Tetragonal Ti2V2SiGe from first principles

Ti2V2SiGe was derived from HfVGe (I4/mmm) by replacing 50% of the Ge by Si in an ordered pattern, then rearranging the Si and Ge atoms into a pattern of space group I4mm, then replacing Hf by Ti.

Structure relaxed by r2SCAN in the program VASP. Also run on that structure: RPA@r2SCAN (VASP) and LDA (VASP). Relaxed separately: the machine-learned potential PET-OMat-S.

Computing times, on virtual CPUs of a shared Intel Xeon server
Method | k-points | One run
r2SCAN (VASP) | 10×10×10 | not given
LDA (VASP) | 10×10×10 | not given
RPA@r2SCAN (VASP) | n/a | not given
PET-OMat-S | n/a | under 1 s on 1 CPU
PBEsol+DMFT (w2dynamics) | 10×10×10 | 18 min on 8 CPUs
One run is the wall time to compute the 6-atom cell from scratch, at fixed geometry with those k-points, plus any analysis of its bands, orbitals and charges, which differs between methods. The RPA's time for a cell covers about twenty starts of its program, on the primitive cell and several k-meshes, which count as one run. DMFT's k-points and times are for primitive cells, which can have fewer atoms, and one run covers its bands and all the iterations of its loop.

The RPA's numerical error is about 5 meV per atom in a crystal with a clear gap and 15 in one without, or at times three times that, so it doesn't resolve smaller differences. The density of states is a broadened average over interpolated bands, and can be 20% or more from the value at the Fermi level itself.

data_Ti2V2SiGe
_symmetry_space_group_name_H-M 'I4mm'
_symmetry_Int_Tables_number 107
_cell_length_a 3.568
_cell_length_b 3.568
_cell_length_c 13.861
_cell_angle_alpha 90
_cell_angle_beta 90
_cell_angle_gamma 90
loop_
_atom_site_label
_atom_site_fract_x
_atom_site_fract_y
_atom_site_fract_z
V1 0 0.5 0.4979
Si1 0 0 0.3662
Ge1 0 0 0.6348
Ti1 0 0 0.1783
Ti2 0 0 0.8249

Property | Method and value
Formation energy (eV/atom) | r2SCAN gives −0.675, RPA@r2SCAN gives −0.617, PET-OMat-S gives −0.618
Volume per atom (Å³) | r2SCAN gives 14.70, PET-OMat-S gives 14.87
Bulk modulus (GPa) | PET-OMat-S gives 152
Density of states at E_F (states/eV per atom) | r2SCAN gives 0.51, LDA gives 0.59

It has no band gap in r2SCAN, and the states at the Fermi level are mainly V d and Ti d. Dynamical mean-field theory (PBEsol+DMFT in w2dynamics; U = 3.7 eV and J = 0.57 eV on Ti d; U = 4.9 eV and J = 0.64 eV on V d) describes the paramagnet at 600 K. Such results depend on U and J. The paramagnet is a Fermi liquid. It has a mass enhancement of 1.2 and no large unscreened d moment.

At 0 K, PET-OMat-S finds no imaginary vibration in a supercell of 24 atoms.